Relaxed structures: MgAg

One point defect at a time was put into MgAg: Mg vacancy (site 1 of 6); Mg vacancy (site 2 of 6); Mg vacancy (site 6 of 6). The perfect cell has 48 atoms. Its lattice was held, and the atoms relaxed.

A neutral Mg vacancy (site 1 of 6) in MgAg (P3m1), 48-atom cell, relaxed in PBEsol (VASP):
{"group": "P3m1", "cell": {"a": 6.027, "c": 28.085}, "sites": [["Ag", "1a", 0, 0, 0.3392], ["Ag", "1b", "1/3", "2/3", 0.2587], ["Ag", "1b", "1/3", "2/3", 0.5821], ["Ag", "1b", "1/3", "2/3", 0.9108], ["Ag", "1c", "2/3", "1/3", 0.4199], ["Ag", "1c", "2/3", "1/3", 0.7466], ["Ag", "3d", 0.1668, 0.3337, 0.4199], ["Ag", "3d", 0.1671, 0.3342, 0.7462], ["Ag", "3d", 0.327, 0.1635, 0.9098], ["Ag", "3d", 0.3336, 0.1668, 0.5821], ["Ag", "3d", 0.3336, 0.1668, 0.2585], ["Ag", "3d", 0.5001, 0.0002, 0.3391], ["Mg", "1a", 0, 0, 0.1781], ["Mg", "1a", 0, 0, 0.5003], ["Mg", "1a", 0, 0, 0.6642], ["Mg", "1a", 0, 0, 0.8274], ["Mg", "1c", "2/3", "1/3", 0.0833], ["Mg", "3d", 0.0002, 0.5001, 0.1784], ["Mg", "3d", 0.1656, 0.3312, 0.083], ["Mg", "3d", 0.5, 0, 0.5003], ["Mg", "3d", 0.5, 0.0001, 0.6642], ["Mg", "3d", 0.5001, 0.0002, 0.8287], ["Mg", "3d", 0.5001, 0.0002, 0.9896]]}

A neutral Mg vacancy (site 2 of 6) in MgAg (P3m1), 48-atom cell, relaxed in PBEsol (VASP):
{"group": "P3m1", "cell": {"a": 6.027, "c": 28.085}, "sites": [["Ag", "1a", 0, 0, 0.3389], ["Ag", "1b", "1/3", "2/3", 0.2578], ["Ag", "1b", "1/3", "2/3", 0.5813], ["Ag", "1b", "1/3", "2/3", 0.9092], ["Ag", "1c", "2/3", "1/3", 0.4191], ["Ag", "1c", "2/3", "1/3", 0.7456], ["Ag", "3d", 0.0003, 0.5002, 0.3385], ["Ag", "3d", 0.1668, 0.3337, 0.7456], ["Ag", "3d", 0.1668, 0.3337, 0.4193], ["Ag", "3d", 0.3272, 0.1636, 0.258], ["Ag", "3d", 0.3335, 0.1667, 0.5815], ["Ag", "3d", 0.3339, 0.167, 0.9094], ["Mg", "1a", 0, 0, 0.4997], ["Mg", "1a", 0, 0, 0.6635], ["Mg", "1a", 0, 0, 0.8278], ["Mg", "1a", 0, 0, 0.9911], ["Mg", "1c", "2/3", "1/3", 0.0862], ["Mg", "3d", 0, 0.5, 0.6635], ["Mg", "3d", 0, 0.5, 0.991], ["Mg", "3d", 0.1656, 0.3311, 0.0865], ["Mg", "3d", 0.5001, 0.0001, 0.4997], ["Mg", "3d", 0.5001, 0.0001, 0.8276], ["Mg", "3d", 0.5001, 0.0002, 0.1798]]}

A neutral Mg vacancy (site 6 of 6) in MgAg (P3m1), 48-atom cell, relaxed in PBEsol (VASP):
{"group": "P3m1", "cell": {"a": 6.027, "c": 28.085}, "sites": [["Ag", "1a", 0, 0, 0.3396], ["Ag", "1b", "1/3", "2/3", 0.2589], ["Ag", "1b", "1/3", "2/3", 0.5831], ["Ag", "1b", "1/3", "2/3", 0.9066], ["Ag", "1c", "2/3", "1/3", 0.4205], ["Ag", "1c", "2/3", "1/3", 0.7475], ["Ag", "3d", 0.1639, 0.3279, 0.7462], ["Ag", "3d", 0.167, 0.334, 0.4204], ["Ag", "3d", 0.3279, 0.1639, 0.9079], ["Ag", "3d", 0.3339, 0.167, 0.5825], ["Ag", "3d", 0.334, 0.167, 0.2589], ["Ag", "3d", 0.5, 0, 0.3396], ["Mg", "1a", 0, 0, 0.1788], ["Mg", "1a", 0, 0, 0.5008], ["Mg", "1a", 0, 0, 0.6639], ["Mg", "1a", 0, 0, 0.9898], ["Mg", "1c", "2/3", "1/3", 0.0835], ["Mg", "3d", 0, 0.5, 0.9884], ["Mg", "3d", 0.0001, 0.5001, 0.501], ["Mg", "3d", 0.0002, 0.5001, 0.1787], ["Mg", "3d", 0.1668, 0.3335, 0.084], ["Mg", "3d", 0.5001, 0.0001, 0.6651], ["Mg", "3d", 0.5001, 0.0002, 0.8272]]}
